Relaxed structures: HgCd2S2Se

The amount of In in HgCd2S2Se was varied, by putting it in place of one Cd atom (next to 3 S and 1 Se) in cells of 24 and 12 atoms. In each cell the atoms and the lattice relaxed.

HgCd2S2Se (P3m1), relaxed in PBEsol+D3(BJ) (SIESTA):
{"group": "P3m1", "cell": {"a": 4.166, "c": 10.204}, "sites": [["Cd", "1a", 0, 0, 0], ["Cd", "1c", "2/3", "1/3", 0.321], ["Hg", "1b", "1/3", "2/3", 0.6788], ["S", "1a", 0, 0, 0.2463], ["S", "1b", "1/3", "2/3", 0.9258], ["Se", "1c", "2/3", "1/3", 0.5781]]}

In substituting for Cd (next to 3 S and 1 Se) in HgCd2S2Se (P3m1), 12.5% In, relaxed in PBE (VASP):
{"group": "P3m1", "cell": {"a": 8.582, "c": 10.529}, "sites": [["Cd", "1c", "2/3", "1/3", 0.9979], ["Cd", "3d", 0.1652, 0.3303, 0.9972], ["Cd", "3d", 0.502, 0.0041, 0.3248], ["Hg", "1b", "1/3", "2/3", 0.685], ["Hg", "3d", 0.3399, 0.1699, 0.6753], ["In", "1a", 0, 0, 0.3263], ["S", "1b", "1/3", "2/3", 0.9302], ["S", "1c", "2/3", "1/3", 0.2442], ["S", "3d", 0.1646, 0.3293, 0.2465], ["S", "3d", 0.3334, 0.1667, 0.923], ["Se", "1a", 0, 0, 0.5791], ["Se", "3d", 0.004, 0.502, 0.5789]]}

In substituting for Cd (next to 3 S and 1 Se) in HgCd2S2Se (P3m1), 12.5% In, relaxed in PBEsol+D3(BJ) (SIESTA):
{"group": "P3m1", "cell": {"a": 8.375, "c": 10.243}, "sites": [["Cd", "1c", "2/3", "1/3", 0.9995], ["Cd", "3d", 0.1636, 0.3271, 0.9957], ["Cd", "3d", 0.5007, 0.0015, 0.3204], ["Hg", "1b", "1/3", "2/3", 0.6948], ["Hg", "3d", 0.3463, 0.1732, 0.6739], ["In", "1a", 0, 0, 0.3314], ["S", "1b", "1/3", "2/3", 0.9382], ["S", "1c", "2/3", "1/3", 0.2458], ["S", "3d", 0.1654, 0.3307, 0.2449], ["S", "3d", 0.3353, 0.1676, 0.9225], ["Se", "1a", 0, 0, 0.588], ["Se", "3d", 0.0098, 0.5049, 0.5766]]}

In substituting for Cd (next to 3 S and 1 Se) in HgCd2S2Se (P3m1), 25% In, spin-polarized, relaxed in PBE (VASP):
12
Lattice="2.16 -3.7412 0 -4.32 0 0 0 0 -21.0813" pbc="T T T"
Cd 0 0 -20.957
S -2.16 -1.247 -20.237
Hg -2.16 -1.247 -17.606
Se 0 -2.494 -16.641
Cd 0 -2.494 -13.941
S 0 0 -13.178
Cd 0 0 -10.595
S -2.16 -1.247 -9.821
Hg -2.16 -1.247 -7.226
Se 0 -2.494 -6.148
In 0 -2.494 -3.426
S 0 0 -2.523

In substituting for Cd (next to 3 S and 1 Se) in HgCd2S2Se (P3m1), 25% In, spin-polarized, relaxed in PBEsol+D3(BJ) (SIESTA):
12
Lattice="2.1097 -3.6542 0 -4.2195 0 0 0 0 -20.5171" pbc="T T T"
Cd 0 0 -20.368
S -2.11 -1.218 -19.687
Hg -2.11 -1.218 -17.139
Se 0 -2.436 -16.179
Cd 0 -2.436 -13.545
S 0 0 -12.835
Cd 0 0 -10.318
S -2.11 -1.218 -9.597
Hg -2.11 -1.218 -7.066
Se 0 -2.436 -6.02
In 0 -2.436 -3.321
S 0 0 -2.415
